Relaxed structures: MgLa2FeO6

Hydrostatic pressure was applied to MgLa2FeO6. The atoms and the lattice relaxed at each pressure.

MgLa2FeO6 (C2/m), spin-polarized, relaxed in PBEsol (VASP):
{"group": "C2/m", "cell": {"a": 9.37, "b": 5.395, "c": 5.484, "beta": 125.38}, "sites": [["Fe", "2d", 0, 0.5, 0.5], ["La", "4i", 0.2491, 0, 0.7447], ["Mg", "2a", 0, 0, 0], ["O", "4i", 0.2402, 0.5, 0.8077], ["O", "8j", 0.0365, 0.2575, 0.2973]]}

MgLa2FeO6 (C2/m), at 2 GPa, spin-polarized, relaxed in r2SCAN (VASP) (doubtful: the run may have ended in a false, metastable or unconverged electronic or spin state):
{"group": "C2/m", "cell": {"a": 9.382, "b": 5.41, "c": 5.487, "beta": 125.37}, "sites": [["Fe", "2d", 0, 0.5, 0.5], ["La", "4i", 0.249, 0, 0.7453], ["Mg", "2a", 0, 0, 0], ["O", "4i", 0.2405, 0.5, 0.8046], ["O", "8j", 0.0341, 0.2571, 0.2942]]}

MgLa2FeO6 (C2/m), at 2 GPa, spin-polarized, relaxed in PBEsol (VASP):
{"group": "C2/m", "cell": {"a": 9.337, "b": 5.374, "c": 5.465, "beta": 125.43}, "sites": [["Fe", "2d", 0, 0.5, 0.5], ["La", "4i", 0.2492, 0, 0.7453], ["Mg", "2a", 0, 0, 0], ["O", "4i", 0.2406, 0.5, 0.8066], ["O", "8j", 0.0355, 0.2574, 0.296]]}

MgLa2FeO6 (C2/m), at 4 GPa, spin-polarized, relaxed in r2SCAN (VASP) (doubtful: the cells may be in different spin or electronic states, so their differences needn't come from the stated change):
{"group": "C2/m", "cell": {"a": 9.398, "b": 5.359, "c": 5.474, "beta": 125.28}, "sites": [["Fe", "2d", 0, 0.5, 0.5], ["La", "4i", 0.2493, 0, 0.7475], ["Mg", "2a", 0, 0, 0], ["O", "4i", 0.2424, 0.5, 0.8062], ["O", "8j", 0.0335, 0.2586, 0.2931]]}

MgLa2FeO6 (C2/m), at 4 GPa, spin-polarized, relaxed in PBEsol (VASP):
{"group": "C2/m", "cell": {"a": 9.305, "b": 5.355, "c": 5.446, "beta": 125.47}, "sites": [["Fe", "2d", 0, 0.5, 0.5], ["La", "4i", 0.2493, 0, 0.7459], ["Mg", "2a", 0, 0, 0], ["O", "4i", 0.2409, 0.5, 0.8055], ["O", "8j", 0.0345, 0.2572, 0.2947]]}

MgLa2FeO6 (C2/m), at 6 GPa, spin-polarized, relaxed in r2SCAN (VASP) (doubtful: the run may have ended in a false, metastable or unconverged electronic or spin state):
{"group": "C2/m", "cell": {"a": 9.318, "b": 5.373, "c": 5.45, "beta": 125.43}, "sites": [["Fe", "2d", 0, 0.5, 0.5], ["La", "4i", 0.2492, 0, 0.7462], ["Mg", "2a", 0, 0, 0], ["O", "4i", 0.2411, 0.5, 0.8024], ["O", "8j", 0.0322, 0.2567, 0.2918]]}
